Relaxed structures: C6I6

Biaxial strain was applied to C6I6 in the (001) plane. Positive strain is tensile. The atoms and the rest of the lattice relaxed, so that the only stress is the imposed one.

C6I6 (P21/c), relaxed in HSE06+D3 (VASP):
{"group": "P2_1/c", "cell": {"a": 8.964, "b": 4.472, "c": 18.017, "beta": 116.23}, "sites": [["C", "4e", 0.0522, 0.6353, 0.4452], ["C", "4e", 0.1123, 0.0361, 0.0835], ["C", "4e", 0.1644, 0.5998, 0.5288], ["I", "4e", 0.1291, 0.6737, 0.8619], ["I", "4e", 0.2828, 0.0988, 0.2071], ["I", "4e", 0.4089, 0.7485, 0.5701]]}

C6I6 (P21/c), relaxed in rVV10 (our DFT code):
{"group": "P2_1/c", "cell": {"a": 8.804, "b": 4.228, "c": 17.894, "beta": 115.77}, "sites": [["C", "4e", 0.0572, 0.6438, 0.4458], ["C", "4e", 0.1115, 0.0422, 0.0842], ["C", "4e", 0.1686, 0.6025, 0.5301], ["I", "4e", 0.1421, 0.6545, 0.8603], ["I", "4e", 0.2852, 0.1218, 0.2111], ["I", "4e", 0.4238, 0.7389, 0.0737]]}

C6I6 (P21/c), relaxed in r2SCAN+D3(BJ) (our DFT code):
{"group": "P2_1/c", "cell": {"a": 8.824, "b": 4.288, "c": 17.938, "beta": 115.95}, "sites": [["C", "4e", 0.0554, 0.6409, 0.4456], ["C", "4e", 0.112, 0.0384, 0.0839], ["C", "4e", 0.1673, 0.6032, 0.5296], ["I", "4e", 0.1372, 0.6619, 0.8615], ["I", "4e", 0.2838, 0.1081, 0.209], ["I", "4e", 0.4177, 0.7399, 0.0723]]}

C6I6 (P21/c), relaxed in r2SCAN+D3(BJ)-ATM (our DFT code):
{"group": "P2_1/c", "cell": {"a": 8.83, "b": 4.312, "c": 18.012, "beta": 116.03}, "sites": [["C", "4e", 0.055, 0.6384, 0.4455], ["C", "4e", 0.1119, 0.0336, 0.0839], ["C", "4e", 0.1667, 0.6056, 0.5294], ["I", "4e", 0.1362, 0.6675, 0.8614], ["I", "4e", 0.2837, 0.0962, 0.2088], ["I", "4e", 0.4163, 0.734, 0.0719]]}

C6I6 (P21/c), -0.75% biaxial strain in the (001) plane, relaxed in HSE06+D3 (VASP):
{"group": "P2_1/c", "cell": {"a": 8.857, "b": 4.464, "c": 18.043, "beta": 115.98}, "sites": [["C", "4e", 0.0535, 0.6356, 0.4454], ["C", "4e", 0.1122, 0.0329, 0.0834], ["C", "4e", 0.1655, 0.6033, 0.5289], ["I", "4e", 0.1321, 0.6739, 0.8622], ["I", "4e", 0.2828, 0.0918, 0.2068], ["I", "4e", 0.4116, 0.742, 0.0706]]}

C6I6 (P21/c), -0.75% biaxial strain in the (001) plane, relaxed in rVV10 (our DFT code):
{"group": "P2_1/c", "cell": {"a": 8.737, "b": 4.196, "c": 17.941, "beta": 115.62}, "sites": [["C", "4e", 0.0581, 0.6442, 0.446], ["C", "4e", 0.1114, 0.0405, 0.084], ["C", "4e", 0.1694, 0.6047, 0.5302], ["I", "4e", 0.144, 0.654, 0.8607], ["I", "4e", 0.2849, 0.1182, 0.2107], ["I", "4e", 0.4258, 0.7332, 0.0739]]}

C6I6 (P21/c), -0.75% biaxial strain in the (001) plane, relaxed in r2SCAN+D3(BJ) (our DFT code):
{"group": "P2_1/c", "cell": {"a": 8.753, "b": 4.257, "c": 17.976, "beta": 115.79}, "sites": [["C", "4e", 0.0564, 0.6412, 0.4458], ["C", "4e", 0.1119, 0.0363, 0.0838], ["C", "4e", 0.1682, 0.6057, 0.5297], ["I", "4e", 0.1394, 0.662, 0.8618], ["I", "4e", 0.2836, 0.1035, 0.2086], ["I", "4e", 0.4198, 0.7333, 0.0725]]}

C6I6 (P21/c), -0.75% biaxial strain in the (001) plane, relaxed in r2SCAN+D3(BJ)-ATM (our DFT code):
{"group": "P2_1/c", "cell": {"a": 8.762, "b": 4.281, "c": 18.055, "beta": 115.89}, "sites": [["C", "4e", 0.056, 0.6385, 0.4457], ["C", "4e", 0.1117, 0.0314, 0.0837], ["C", "4e", 0.1676, 0.6079, 0.5295], ["I", "4e", 0.1383, 0.6677, 0.8617], ["I", "4e", 0.2834, 0.0913, 0.2084], ["I", "4e", 0.4183, 0.7279, 0.0721]]}

C6I6 (P21/c), -1.5% biaxial strain in the (001) plane, relaxed in HSE06+D3 (VASP):
{"group": "P2_1/c", "cell": {"a": 8.79, "b": 4.431, "c": 18.062, "beta": 115.76}, "sites": [["C", "4e", 0.0544, 0.637, 0.4457], ["C", "4e", 0.1121, 0.0324, 0.0832], ["C", "4e", 0.1663, 0.6054, 0.529], ["I", "4e", 0.134, 0.6706, 0.8627], ["I", "4e", 0.2826, 0.0905, 0.2064], ["I", "4e", 0.4134, 0.7366, 0.0707]]}

C6I6 (P21/c), -1.5% biaxial strain in the (001) plane, relaxed in rVV10 (our DFT code):
{"group": "P2_1/c", "cell": {"a": 8.671, "b": 4.165, "c": 17.996, "beta": 115.47}, "sites": [["C", "4e", 0.0591, 0.6445, 0.4463], ["C", "4e", 0.1112, 0.0382, 0.0838], ["C", "4e", 0.1702, 0.6073, 0.5302], ["I", "4e", 0.1456, 0.6536, 0.861], ["I", "4e", 0.2845, 0.1128, 0.2102], ["I", "4e", 0.4277, 0.7269, 0.0741]]}

C6I6 (P21/c), -1.5% biaxial strain in the (001) plane, relaxed in r2SCAN+D3(BJ) (our DFT code):
{"group": "P2_1/c", "cell": {"a": 8.687, "b": 4.225, "c": 18.033, "beta": 115.66}, "sites": [["C", "4e", 0.0574, 0.6414, 0.446], ["C", "4e", 0.1117, 0.0339, 0.0836], ["C", "4e", 0.169, 0.6083, 0.5297], ["I", "4e", 0.1413, 0.6615, 0.8622], ["I", "4e", 0.2833, 0.0978, 0.2082], ["I", "4e", 0.4217, 0.7269, 0.0727]]}

C6I6 (P21/c), -1.5% biaxial strain in the (001) plane, relaxed in r2SCAN+D3(BJ)-ATM (our DFT code):
{"group": "P2_1/c", "cell": {"a": 8.696, "b": 4.248, "c": 18.091, "beta": 115.72}, "sites": [["C", "4e", 0.057, 0.6397, 0.446], ["C", "4e", 0.1116, 0.0309, 0.0835], ["C", "4e", 0.1685, 0.6096, 0.5296], ["I", "4e", 0.1404, 0.6651, 0.8623], ["I", "4e", 0.2831, 0.0901, 0.2079], ["I", "4e", 0.4205, 0.7237, 0.0724]]}

C6I6 (P21/c), -2.25% biaxial strain in the (001) plane, relaxed in HSE06+D3 (VASP):
{"group": "P2_1/c", "cell": {"a": 8.723, "b": 4.397, "c": 18.129, "beta": 115.69}, "sites": [["C", "4e", 0.0553, 0.6361, 0.4458], ["C", "4e", 0.112, 0.0287, 0.0831], ["C", "4e", 0.1671, 0.6083, 0.529], ["I", "4e", 0.1361, 0.6732, 0.8629], ["I", "4e", 0.2825, 0.0825, 0.206], ["I", "4e", 0.4154, 0.7289, 0.0708]]}

C6I6 (P21/c), -2.25% biaxial strain in the (001) plane, relaxed in rVV10 (our DFT code):
{"group": "P2_1/c", "cell": {"a": 8.605, "b": 4.133, "c": 18.054, "beta": 115.32}, "sites": [["C", "4e", 0.06, 0.6447, 0.4465], ["C", "4e", 0.1111, 0.036, 0.0836], ["C", "4e", 0.171, 0.6097, 0.5302], ["I", "4e", 0.1472, 0.6536, 0.8613], ["I", "4e", 0.2842, 0.1076, 0.2096], ["I", "4e", 0.4296, 0.7209, 0.0742]]}

C6I6 (P21/c), -2.25% biaxial strain in the (001) plane, relaxed in r2SCAN+D3(BJ) (our DFT code):
{"group": "P2_1/c", "cell": {"a": 8.621, "b": 4.192, "c": 18.078, "beta": 115.52}, "sites": [["C", "4e", 0.0583, 0.642, 0.4463], ["C", "4e", 0.1116, 0.0322, 0.0834], ["C", "4e", 0.1698, 0.6106, 0.5297], ["I", "4e", 0.1431, 0.6605, 0.8626], ["I", "4e", 0.283, 0.0939, 0.2077], ["I", "4e", 0.4238, 0.7214, 0.0728]]}

C6I6 (P21/c), -2.25% biaxial strain in the (001) plane, relaxed in r2SCAN+D3(BJ)-ATM (our DFT code):
{"group": "P2_1/c", "cell": {"a": 8.63, "b": 4.216, "c": 18.15, "beta": 115.63}, "sites": [["C", "4e", 0.058, 0.6391, 0.4462], ["C", "4e", 0.1114, 0.0274, 0.0833], ["C", "4e", 0.1693, 0.6125, 0.5296], ["I", "4e", 0.1423, 0.6666, 0.8626], ["I", "4e", 0.2827, 0.0821, 0.2075], ["I", "4e", 0.4224, 0.7165, 0.0725]]}

C6I6 (P21/c), -2.25% biaxial strain in the (001) plane, other dimensions held, relaxed in HSE06+D3 (VASP):
{"group": "P2_1/c", "cell": {"a": 8.723, "b": 4.397, "c": 18.001, "beta": 115.65}, "sites": [["C", "4e", 0.0551, 0.6358, 0.4453], ["C", "4e", 0.1121, 0.0285, 0.0836], ["C", "4e", 0.167, 0.6082, 0.529], ["I", "4e", 0.1356, 0.675, 0.8615], ["I", "4e", 0.2833, 0.0833, 0.2071], ["I", "4e", 0.415, 0.7284, 0.0707]]}

C6I6 (P21/c), -2.25% biaxial strain in the (001) plane, other dimensions held, relaxed in rVV10 (our DFT code):
{"group": "P2_1/c", "cell": {"a": 8.605, "b": 4.133, "c": 17.817, "beta": 115.26}, "sites": [["C", "4e", 0.0595, 0.6489, 0.4461], ["C", "4e", 0.112, 0.0439, 0.0841], ["C", "4e", 0.1714, 0.606, 0.5304], ["I", "4e", 0.1465, 0.6451, 0.8602], ["I", "4e", 0.2861, 0.1273, 0.2108], ["I", "4e", 0.4305, 0.729, 0.0744]]}

C6I6 (P21/c), -2.25% biaxial strain in the (001) plane, other dimensions held, relaxed in r2SCAN+D3(BJ) (our DFT code):
{"group": "P2_1/c", "cell": {"a": 8.621, "b": 4.192, "c": 17.885, "beta": 115.48}, "sites": [["C", "4e", 0.058, 0.6441, 0.4458], ["C", "4e", 0.1122, 0.0366, 0.084], ["C", "4e", 0.1701, 0.6084, 0.5299], ["I", "4e", 0.1426, 0.6565, 0.8614], ["I", "4e", 0.2845, 0.1055, 0.209], ["I", "4e", 0.4242, 0.7259, 0.0731]]}

C6I6 (P21/c), -2.25% biaxial strain in the (001) plane, other dimensions held, relaxed in r2SCAN+D3(BJ)-ATM (our DFT code):
{"group": "P2_1/c", "cell": {"a": 8.63, "b": 4.216, "c": 17.935, "beta": 115.52}, "sites": [["C", "4e", 0.0577, 0.643, 0.4459], ["C", "4e", 0.1121, 0.0348, 0.0838], ["C", "4e", 0.1697, 0.6091, 0.5298], ["I", "4e", 0.142, 0.6586, 0.8616], ["I", "4e", 0.2843, 0.1008, 0.2087], ["I", "4e", 0.4234, 0.7243, 0.0729]]}
